Eu2Pd3P5 (Ibam)

The starting structure is that of Ce2Pd3Si5 (Ibam), with Ce replaced by Eu, and Si replaced by P.

Method
VASP relaxed the atoms and the lattice in PBE+U, with PBE PAW potentials (P, Pd, Eu), a 520 eV cutoff, Gaussian smearing of 0.1 eV, U = 6 eV on Eu f and 5×5×5 k-points along the computed cell's own vectors. The spins are collinear and spin–orbit coupling is left out, so no moment has an orbital part. An atom's moment is the part within a sphere round it, so the atoms' moments needn't add up to the cell's. In a test, a search of spin orders like the one below ended with antiparallel spins for three in four known antiferromagnets, and with parallel ones for seven in eight ferromagnets.

Computing times, on virtual CPUs of a shared Intel Xeon server
Method | k-points | Work | Runs | Total CPU time
PBE+U (VASP) | 5×5×5 | 1 cell of 20 atoms, relaxed | 5 | 32 h
A total includes any relaxation, mostly from another method's geometry, and further runs for band edges, spin states, other properties or references, whose cells and meshes can differ.

A machine-learned potential finds that the relaxed structure, once disturbed, distorts and gains about 25 meV per atom or more. The PBE+U formation energy is against the pure elements, each relaxed by the same method, and has no fitted corrections. In a test on known compounds, such values lay typically 0.05 eV per atom from measured enthalpies, and over 0.18 in one case of ten. It doesn't show whether the crystal is stable against other compounds.

Structure
The crystal is orthorhombic, Ibam (No. 72), with a = 9.858 Å, b = 11.657 Å, c = 6.317 Å. These and the sites are of the conventional cell, and the computed one has 20 atoms.

Element | Site | Position | Spin moment in PBE+U (μB)
P | 8j | 0.1434, 0.1211, 0 | −0.02
P | 8g | 0, 0.2193, 1/4 | −0.01
P | 4b | 0, 1/2, 1/4 | −0.02
Pd | 4a | 0, 0, 1/4 | −0.01
Pd | 8j | 0.3927, 0.1432, 0 | −0.01
Eu | 8j | 0.2313, 0.3803, 0 | 6.70

Results
Property | Method and value
Net spin moment of the 20-atom cell | PBE+U gives 27.99 μB
Formation energy | PBE+U gives −0.698 eV/atom
Volume | PBE+U gives 18.15 Å³ per atom

In PBE+U the state given has parallel spins, and no gap or one of under 0.1 eV. Its spins started with sizes of 7 μB on Eu. The crystal was first relaxed from a start with parallel spins, and two other patterns of signs were then tried at that geometry. The first state is the one given. The nearest other had antiparallel spins that cancel, and lay 2 meV per atom of Eu above it. So small a difference leaves the true order open. The relaxation kept the symmetry of the atoms and their starting spins. Any distortions of under 0.02 Å were then averaged out.